Relaxed structures: KCrF3

Biaxial strain was applied to KCrF3 in the (001) plane. Positive strain is tensile. The atoms and the rest of the lattice relaxed, so that the only stress is the imposed one.

KCrF3 (C2/m), spin-polarized, relaxed in PBE (VASP):
{"group": "C2/m", "cell": {"a": 8.016, "b": 8.751, "c": 5.9, "beta": 132.79}, "sites": [["Cr", "2c", 0, 0, 0.5], ["Cr", "2d", 0, 0.5, 0.5], ["F", "4h", 0, 0.2725, 0.5], ["F", "4i", 0.2124, 0, 0.4252], ["F", "4i", 0.2386, 0.5, 0.0454], ["K", "4g", 0, 0.2479, 0]]}

KCrF3 (C2/m), -0.8% biaxial strain in the (001) plane, spin-polarized, relaxed in PBE (VASP):
{"group": "C2/m", "cell": {"a": 7.952, "b": 8.681, "c": 5.897, "beta": 132.19}, "sites": [["Cr", "2c", 0, 0, 0.5], ["Cr", "2d", 0, 0.5, 0.5], ["F", "4h", 0, 0.2711, 0.5], ["F", "4i", 0.2101, 0, 0.4193], ["F", "4i", 0.2396, 0.5, 0.05], ["K", "4g", 0, 0.2471, 0]]}

KCrF3 (C2/m), -1.6% biaxial strain in the (001) plane, spin-polarized, relaxed in PBE (VASP):
{"group": "C2/m", "cell": {"a": 7.888, "b": 8.611, "c": 5.893, "beta": 131.51}, "sites": [["Cr", "2c", 0, 0, 0.5], ["Cr", "2d", 0, 0.5, 0.5], ["F", "4h", 0, 0.2697, 0.5], ["F", "4i", 0.2073, 0, 0.4124], ["F", "4i", 0.2406, 0.5, 0.0548], ["K", "4g", 0, 0.2464, 0]]}

KCrF3 (C2/m), -2.4% biaxial strain in the (001) plane, spin-polarized, relaxed in PBE (VASP):
{"group": "C2/m", "cell": {"a": 7.824, "b": 8.541, "c": 5.892, "beta": 130.74}, "sites": [["Cr", "2c", 0, 0, 0.5], ["Cr", "2d", 0, 0.5, 0.5], ["F", "4h", 0, 0.2684, 0.5], ["F", "4i", 0.2044, 0, 0.4051], ["F", "4i", 0.2419, 0.5, 0.0606], ["K", "4g", 0, 0.2457, 0]]}

KCrF3 (C2/m), -2.4% biaxial strain in the (001) plane, other dimensions held, spin-polarized, relaxed in PBE (VASP):
{"group": "C2/m", "cell": {"a": 7.824, "b": 8.541, "c": 5.835, "beta": 132.1}, "sites": [["Cr", "2c", 0, 0, 0.5], ["Cr", "2d", 0, 0.5, 0.5], ["F", "4h", 0, 0.2676, 0.5], ["F", "4i", 0.2038, 0, 0.4066], ["F", "4i", 0.2335, 0.5, 0.0461], ["K", "4g", 0, 0.2468, 0]]}
